Crystal record: HfTa2Nb4N7 (Cm)

The starting structure is that of NbN (Fm-3m), with 1/7 of the Nb replaced by Hf and 2/7 of the Nb replaced by Ta in one ordered arrangement.

Structure relaxed by PBE in the program VASP. Relaxed separately: the machine-learned potential PET-MAD-S 1.6.

Computing times, on virtual CPUs of a shared server
Method | k-points | One run
PBE (VASP) | 11×11×3 | 3.6 min on 6 CPUs
r2SCAN (VASP) | 11×11×3 | 3 min on 16 CPUs
PET-MAD-S 1.6 | n/a | under 1 s on 1 CPU
One run is the wall time to compute the 14-atom cell from scratch, at fixed geometry with those k-points, plus any analysis of its bands, orbitals and charges, which differs between methods.

The density of states is a broadened average over interpolated bands, and can be 20% or more from the value at the Fermi level itself. The k-mesh alone can make changes of about 3% in the density of states, so its trend here is hardly resolved.

data_HfTa2Nb4N7
_symmetry_space_group_name_H-M 'Cm'
_symmetry_Int_Tables_number 8
_cell_length_a 10.367
_cell_length_b 3.104
_cell_length_c 9.585
_cell_angle_alpha 90
_cell_angle_beta 95.7
_cell_angle_gamma 90
loop_
_atom_site_label
_atom_site_fract_x
_atom_site_fract_y
_atom_site_fract_z
N1 0.9939 0 0.0167
N2 0.7253 0 0.848
N3 0.4334 0 0.7153
N4 0.1426 0 0.5818
N5 0.8535 0 0.4294
N6 0.567 0 0.2673
N7 0.2847 0 0.1421
Nb1 0.0731 0 0.8034
Nb2 0.5091 0 0.4901
Nb3 0.2008 0 0.359
Nb4 0.6433 0 0.0517
Hf1 0.789 0 0.6371
Ta1 0.9225 0 0.2287
Ta2 0.3618 0 0.9297

At 0 K, PET-MAD-S 1.6 finds it unstable, with imaginary vibration in a supercell of 56 atoms (down to 53i cm⁻¹).

Method | Formation energy (eV/atom) | Volume per atom (Å³) | Bulk modulus (GPa) | Density of states within 0.4 eV of E_F (states/eV per atom)
PBE | −1.108 | 10.96 | n/a | 0.37
PET-MAD-S 1.6 | −1.282 | 10.96 | 258 | n/a

It has no band gap in PBE, and the states at the Fermi level are mainly Nb d and Ta d.